Fe2Rh6AlGa3 (I4mm)

This crystal was modelled from FeRh3Al2 (P4/mmm) by replacing 75% of the Al by Ga in an ordered pattern.

Method
We optimised the atoms and lattice with plane-wave r2SCAN, keeping the symmetry. For comparison we relaxed it with the hybrid HSE06 and PBEsol.

Computing times, on virtual CPUs of a shared AMD EPYC server
Method | k-points | One run
r2SCAN | 7×7×7 | 4.7 min on 1 CPU
PBEsol | 7×7×7 | 2.8 min on 1 CPU
r2SCAN (second run) | 7×7×7 | 2.4 min on 1 CPU
HSE06 | 7×7×7 | 1.7 min on 16 CPUs
PBEsol+DMFT (w2dynamics) | 8×8×8 | not given
One run is the wall time to compute the 12-atom cell from scratch, at fixed geometry with those k-points, plus any analysis of its bands, orbitals and charges, which differs between methods. DMFT's k-points and times are for primitive cells, which can have fewer atoms, and one run covers its bands and all the iterations of its loop.

HSE06 tends to make a metal's bands too wide and its moments too large, so a GGA is often nearer to measurement. The density of states is a broadened average over interpolated bands, and can be 20% or more from the value at the Fermi level itself. Bulk Fe2Rh6AlGa3 was computed with parallel spins. At its relaxed geometry under PBEsol, the lower of two antiparallel starts ends within 15 meV per magnetic atom, so the true order is left open.

Structure
data_Fe2Rh6AlGa3
_symmetry_space_group_name_H-M 'I4mm'
_symmetry_Int_Tables_number 107
_cell_length_a 4.235
_cell_length_b 4.235
_cell_length_c 17.942
_cell_angle_alpha 90
_cell_angle_beta 90
_cell_angle_gamma 90
loop_
_atom_site_label
_atom_site_fract_x
_atom_site_fract_y
_atom_site_fract_z
Ga1 0 0 0.1657
Ga2 0 0 0.6659
Ga3 0 0 0.3345
Al1 0 0 0.834
Fe1 0 0 0.9999
Fe2 0 0 0.4999
Rh1 0 0.5 0.2502
Rh2 0 0.5 0.0839
Rh3 0 0.5 0.4159

Properties
Property | r2SCAN | HSE06 | PBEsol
Formation energy (eV/atom) | −0.653 | −0.887 | −0.548
Spin moment per atom (μB) | 0.73 | 0.78 | 0.68
Volume per atom (Å³) | 13.41 | 13.43 | 13.19
Bulk modulus (GPa) | n/a | n/a | 218
Density of states within 0.4 eV of E_F (states/eV per atom) | 0.42 | 0.28 | 0.56

It has no band gap in r2SCAN, and the states at the Fermi level are mainly Rh d and Fe d. It has none in HSE06 either. Dynamical mean-field theory (PBEsol+DMFT in w2dynamics; U = 6.6 eV and J = 0.82 eV on Fe d; U = 4.5 eV and J = 0.67 eV on Rh d) describes the paramagnet at 600 K. Such results depend on U and J. The paramagnet is a bad metal, in which d electrons of Fe scatter too strongly to form quasiparticles, so it has no mass enhancement. It has unscreened d moments of up to 3.0 μB.

Stability
At 0 K, r2SCAN finds no imaginary vibration at the zone centre.